Relaxed structures: Pd3AgCu2

In Pd3AgCu2, every Ag atom was replaced by Mg or In. Each began in the structure of Pd3AgCu2, and the atoms and the lattice relaxed within its symmetry.

Pd3AgCu2 (P-3m1), relaxed in WC (GPAW):
{"group": "P-3m1", "cell": {"a": 2.733, "c": 13.033}, "sites": [["Ag", "1b", 0, 0, 0.5], ["Cu", "2d", "1/3", "2/3", 0.8399], ["Pd", "1a", 0, 0, 0], ["Pd", "2d", "1/3", "2/3", 0.3196]]}

Pd3AgCu2 (P-3m1), relaxed in r2SCAN+D3(BJ) (our DFT code):
{"group": "P-3m1", "cell": {"a": 2.733, "c": 12.959}, "sites": [["Ag", "1b", 0, 0, 0.5], ["Cu", "2d", "1/3", "2/3", 0.8404], ["Pd", "1a", 0, 0, 0], ["Pd", "2d", "1/3", "2/3", 0.3185]]}

Pd3AgCu2 (P-3m1), relaxed in HSE06 (our DFT code):
{"group": "P-3m1", "cell": {"a": 2.765, "c": 13.123}, "sites": [["Ag", "1b", 0, 0, 0.5], ["Cu", "2d", "1/3", "2/3", 0.8398], ["Pd", "1a", 0, 0, 0], ["Pd", "2d", "1/3", "2/3", 0.3195]]}

Pd3AgCu2 (P-3m1), relaxed in HSEsol+SOC (our DFT code):
{"group": "P-3m1", "cell": {"a": 2.727, "c": 12.976}, "sites": [["Ag", "1b", 0, 0, 0.5], ["Cu", "2d", "1/3", "2/3", 0.8398], ["Pd", "1a", 0, 0, 0], ["Pd", "2d", "1/3", "2/3", 0.3197]]}

Pd3AgCu2 (P-3m1), relaxed in optB88-vdW (CP2K):
{"group": "P-3m1", "cell": {"a": 2.789, "c": 13.243}, "sites": [["Ag", "1b", 0, 0, 0.5], ["Cu", "2d", "1/3", "2/3", 0.8401], ["Pd", "1a", 0, 0, 0], ["Pd", "2d", "1/3", "2/3", 0.3191]]}

Pd3MgCu2 (P-3m1), relaxed in r2SCAN (our DFT code):
{"group": "P-3m1", "cell": {"a": 2.807, "c": 12.495}, "sites": [["Cu", "2d", "1/3", "2/3", 0.8369], ["Mg", "1b", 0, 0, 0.5], ["Pd", "1a", 0, 0, 0], ["Pd", "2d", "1/3", "2/3", 0.3297]]}

Pd3MgCu2 (P-3m1), relaxed in PBEsol (our DFT code):
{"group": "P-3m1", "cell": {"a": 2.78, "c": 12.498}, "sites": [["Cu", "2d", "1/3", "2/3", 0.8369], ["Mg", "1b", 0, 0, 0.5], ["Pd", "1a", 0, 0, 0], ["Pd", "2d", "1/3", "2/3", 0.3291]]}

Pd3MgCu2 (P-3m1), relaxed in WC (GPAW):
{"group": "P-3m1", "cell": {"a": 2.79, "c": 12.522}, "sites": [["Cu", "2d", "1/3", "2/3", 0.8368], ["Mg", "1b", 0, 0, 0.5], ["Pd", "1a", 0, 0, 0], ["Pd", "2d", "1/3", "2/3", 0.3295]]}

Pd3MgCu2 (P-3m1), relaxed in r2SCAN+D3(BJ) (our DFT code):
{"group": "P-3m1", "cell": {"a": 2.784, "c": 12.428}, "sites": [["Cu", "2d", "1/3", "2/3", 0.8366], ["Mg", "1b", 0, 0, 0.5], ["Pd", "1a", 0, 0, 0], ["Pd", "2d", "1/3", "2/3", 0.33]]}

Pd3MgCu2 (P-3m1), relaxed in HSE06 (our DFT code):
{"group": "P-3m1", "cell": {"a": 2.84, "c": 12.45}, "sites": [["Cu", "2d", "1/3", "2/3", 0.8356], ["Mg", "1b", 0, 0, 0.5], ["Pd", "1a", 0, 0, 0], ["Pd", "2d", "1/3", "2/3", 0.3328]]}

Pd3MgCu2 (P-3m1), relaxed in HSEsol+SOC (our DFT code):
{"group": "P-3m1", "cell": {"a": 2.797, "c": 12.364}, "sites": [["Cu", "2d", "1/3", "2/3", 0.8359], ["Mg", "1b", 0, 0, 0.5], ["Pd", "1a", 0, 0, 0], ["Pd", "2d", "1/3", "2/3", 0.3316]]}

Pd3InCu2 (P-3m1), relaxed in PBEsol (our DFT code):
{"group": "P-3m1", "cell": {"a": 2.865, "c": 12.41}, "sites": [["Cu", "2d", "1/3", "2/3", 0.8399], ["In", "1b", 0, 0, 0.5], ["Pd", "1a", 0, 0, 0], ["Pd", "2d", "1/3", "2/3", 0.3216]]}

Pd3InCu2 (P-3m1), relaxed in WC (GPAW):
{"group": "P-3m1", "cell": {"a": 2.876, "c": 12.426}, "sites": [["Cu", "2d", "1/3", "2/3", 0.8398], ["In", "1b", 0, 0, 0.5], ["Pd", "1a", 0, 0, 0], ["Pd", "2d", "1/3", "2/3", 0.3218]]}

Pd3InCu2 (P-3m1), relaxed in r2SCAN+D3(BJ) (our DFT code):
{"group": "P-3m1", "cell": {"a": 2.876, "c": 12.349}, "sites": [["Cu", "2d", "1/3", "2/3", 0.8401], ["In", "1b", 0, 0, 0.5], ["Pd", "1a", 0, 0, 0], ["Pd", "2d", "1/3", "2/3", 0.3212]]}

Pd3InCu2 (P-3m1), relaxed in HSE06 (our DFT code):
{"group": "P-3m1", "cell": {"a": 2.934, "c": 12.348}, "sites": [["Cu", "2d", "1/3", "2/3", 0.8386], ["In", "1b", 0, 0, 0.5], ["Pd", "1a", 0, 0, 0], ["Pd", "2d", "1/3", "2/3", 0.3253]]}

Pd3InCu2 (P-3m1), relaxed in HSEsol+SOC (our DFT code):
{"group": "P-3m1", "cell": {"a": 2.888, "c": 12.251}, "sites": [["Cu", "2d", "1/3", "2/3", 0.8388], ["In", "1b", 0, 0, 0.5], ["Pd", "1a", 0, 0, 0], ["Pd", "2d", "1/3", "2/3", 0.3245]]}

Pd3InCu2 (P-3m1), relaxed in optB88-vdW (CP2K):
{"group": "P-3m1", "cell": {"a": 2.948, "c": 12.568}, "sites": [["Cu", "2d", "1/3", "2/3", 0.8399], ["In", "1b", 0, 0, 0.5], ["Pd", "1a", 0, 0, 0], ["Pd", "2d", "1/3", "2/3", 0.3212]]}

Pd3MgCu2 (P-3m1), held on the lattice of Pd3AgCu2, relaxed in r2SCAN (our DFT code):
{"group": "P-3m1", "cell": {"a": 2.751, "c": 13.041}, "sites": [["Cu", "2d", "1/3", "2/3", 0.8365], ["Mg", "1b", 0, 0, 0.5], ["Pd", "1a", 0, 0, 0], ["Pd", "2d", "1/3", "2/3", 0.3309]]}

Pd3MgCu2 (P-3m1), held on the lattice of Pd3AgCu2, relaxed in PBEsol (our DFT code):
{"group": "P-3m1", "cell": {"a": 2.724, "c": 12.994}, "sites": [["Cu", "2d", "1/3", "2/3", 0.8366], ["Mg", "1b", 0, 0, 0.5], ["Pd", "1a", 0, 0, 0], ["Pd", "2d", "1/3", "2/3", 0.3299]]}

Pd3MgCu2 (P-3m1), held on the lattice of Pd3AgCu2, relaxed in WC (GPAW):
{"group": "P-3m1", "cell": {"a": 2.733, "c": 13.033}, "sites": [["Cu", "2d", "1/3", "2/3", 0.8364], ["Mg", "1b", 0, 0, 0.5], ["Pd", "1a", 0, 0, 0], ["Pd", "2d", "1/3", "2/3", 0.3305]]}

Pd3MgCu2 (P-3m1), held on the lattice of Pd3AgCu2, relaxed in r2SCAN+D3(BJ) (our DFT code):
{"group": "P-3m1", "cell": {"a": 2.733, "c": 12.959}, "sites": [["Cu", "2d", "1/3", "2/3", 0.8363], ["Mg", "1b", 0, 0, 0.5], ["Pd", "1a", 0, 0, 0], ["Pd", "2d", "1/3", "2/3", 0.331]]}

Pd3MgCu2 (P-3m1), held on the lattice of Pd3AgCu2, relaxed in HSE06 (our DFT code):
{"group": "P-3m1", "cell": {"a": 2.765, "c": 13.124}, "sites": [["Cu", "2d", "1/3", "2/3", 0.8356], ["Mg", "1b", 0, 0, 0.5], ["Pd", "1a", 0, 0, 0], ["Pd", "2d", "1/3", "2/3", 0.334]]}

Pd3MgCu2 (P-3m1), held on the lattice of Pd3AgCu2, relaxed in HSEsol+SOC (our DFT code):
{"group": "P-3m1", "cell": {"a": 2.727, "c": 12.975}, "sites": [["Cu", "2d", "1/3", "2/3", 0.836], ["Mg", "1b", 0, 0, 0.5], ["Pd", "1a", 0, 0, 0], ["Pd", "2d", "1/3", "2/3", 0.3324]]}
